Relaxed structures: InBi2Se4

Sheets with different numbers of (0001) layers were taken from layered InBi2Se4, stacked as in the bulk. Indices refer to the conventional cell of the ordered crystal (R-3m). Each sheet stands free in vacuum, and its atoms and in-plane lattice relaxed.

InBi2Se4 (R-3m), relaxed in r2SCAN+D3(BJ) (our DFT code):
{"group": "R-3m", "cell": {"a": 4.149, "c": 38.969}, "sites": [["Bi", "6c", 0, 0, 0.4259], ["In", "3a", 0, 0, 0], ["Se", "6c", 0, 0, 0.132], ["Se", "6c", 0, 0, 0.2917]]}

InBi2Se4 (R-3m), relaxed in LDA+SOC (our DFT code):
{"group": "R-3m", "cell": {"a": 4.125, "c": 36.841}, "sites": [["Bi", "6c", 0, 0, 0.4289], ["In", "3a", 0, 0, 0], ["Se", "6c", 0, 0, 0.1381], ["Se", "6c", 0, 0, 0.2913]]}

InBi2Se4 (R-3m), relaxed in r2SCAN+D4+SOC (our DFT code):
{"group": "R-3m", "cell": {"a": 4.191, "c": 38.469}, "sites": [["Bi", "6c", 0, 0, 0.4268], ["In", "3a", 0, 0, 0], ["Se", "6c", 0, 0, 0.1324], ["Se", "6c", 0, 0, 0.2935]]}

A sheet of InBi2Se4 (R-3m), 1 layer, relaxed in r2SCAN+D3(BJ) (our DFT code):
7
Lattice="4.1375 0 0 -2.0688 3.5832 0 0 0 23.4264" pbc="T T F"
Se 0 0 6.547
Bi 2.069 1.194 8.082
Se 0 2.389 10.077
In 0 0 11.713
Se 2.069 1.194 13.35
Bi 0 2.389 15.344
Se 0 0 16.879

A sheet of InBi2Se4 (R-3m), 1 layer, relaxed in rVV10 (VASP):
7
Lattice="4.2363 0 0 -2.1182 3.6688 0 0 0 23.4264" pbc="T T F"
Se 0 0 6.449
Bi 2.118 1.223 8.005
Se 0 2.446 10.024
In 0 0 11.713
Se 2.118 1.223 13.402
Bi 0 2.446 15.421
Se 0 0 16.977

A sheet of InBi2Se4 (R-3m), 1 layer, relaxed in LDA+SOC (our DFT code):
7
Lattice="4.1346 0 0 -2.0673 3.5807 0 0 0 23.4264" pbc="T T F"
Se 0 0 6.716
Bi 2.067 1.194 8.198
Se 0 2.387 10.194
In 0 0 11.713
Se 2.067 1.194 13.232
Bi 0 2.387 15.228
Se 0 0 16.71

A sheet of InBi2Se4 (R-3m), 1 layer, relaxed in r2SCAN+D4+SOC (our DFT code):
7
Lattice="4.194 0 0 -2.097 3.6321 0 0 0 23.4264" pbc="T T F"
Se 0 0 6.64
Bi 2.097 1.211 8.108
Se 0 2.421 10.197
In 0 0 11.713
Se 2.097 1.211 13.229
Bi 0 2.421 15.318
Se 0 0 16.786

A sheet of InBi2Se4 (R-3m), 2 layers, relaxed in r2SCAN+D3(BJ) (our DFT code):
14
Lattice="4.1433 0 0 -2.0717 3.5882 0 0 0 36.3089" pbc="T T F"
Se 0 0 6.491
Bi 2.072 1.196 8.022
Se 0 2.392 10.015
In 0 0 11.648
Se 2.072 1.196 13.274
Bi 0 2.392 15.261
Se 0 0 16.801
Se 2.072 1.196 19.508
Bi 0 2.392 21.048
Se 0 0 23.035
In 2.072 1.196 24.661
Se 0 2.392 26.294
Bi 0 0 28.287
Se 2.072 1.196 29.818

A sheet of InBi2Se4 (R-3m), 2 layers, relaxed in rVV10 (VASP):
14
Lattice="4.2507 0 0 -2.1254 3.6812 0 0 0 36.3089" pbc="T T F"
Se 0 0 6.434
Bi 2.125 1.227 7.984
Se 0 2.454 9.992
In 0 0 11.676
Se 2.125 1.227 13.363
Bi 0 2.454 15.351
Se 0 0 16.928
Se 2.125 1.227 19.381
Bi 0 2.454 20.958
Se 0 0 22.946
In 2.125 1.227 24.633
Se 0 2.454 26.317
Bi 0 0 28.325
Se 2.125 1.227 29.874

A sheet of InBi2Se4 (R-3m), 2 layers, relaxed in LDA+SOC (our DFT code):
14
Lattice="4.1159 0 0 -2.0579 3.5644 0 0 0 36.3089" pbc="T T F"
Se 0 0 6.96
Bi 2.058 1.188 8.466
Se 0 2.376 10.452
In 0 0 12.002
Se 2.058 1.188 13.545
Bi 0 2.376 15.53
Se 0 0 17.111
Se 2.058 1.188 19.198
Bi 0 2.376 20.779
Se 0 0 22.764
In 2.058 1.188 24.307
Se 0 2.376 25.857
Bi 0 0 27.843
Se 2.058 1.188 29.349

A sheet of InBi2Se4 (R-3m), 2 layers, relaxed in r2SCAN+D4+SOC (our DFT code):
14
Lattice="4.1897 0 0 -2.0949 3.6284 0 0 0 36.3089" pbc="T T F"
Se 0 0 6.64
Bi 2.095 1.209 8.117
Se 0 2.419 10.194
In 0 0 11.722
Se 2.095 1.209 13.248
Bi 0 2.419 15.322
Se 0 0 16.816
Se 2.095 1.209 19.493
Bi 0 2.419 20.987
Se 0 0 23.061
In 2.095 1.209 24.587
Se 0 2.419 26.115
Bi 0 0 28.192
Se 2.095 1.209 29.669
